Relaxed structures: K2TaNbO6

In K2TaNbO6, every O atom was replaced by S or Se. Each began in the structure of K2TaNbO6, and the atoms and the lattice relaxed within its symmetry.

K2TaNbS6 (P4/mmm), unstable to distortion according to a learned potential, relaxed in LDA (VASP):
{"group": "P4/mmm", "cell": {"a": 4.775, "c": 9.552}, "sites": [["K", "2h", 0.5, 0.5, 0.2504], ["Nb", "1b", 0, 0, 0.5], ["S", "2e", 0, 0.5, 0.5], ["S", "2f", 0, 0.5, 0], ["S", "2g", 0, 0, 0.2495], ["Ta", "1a", 0, 0, 0]]}
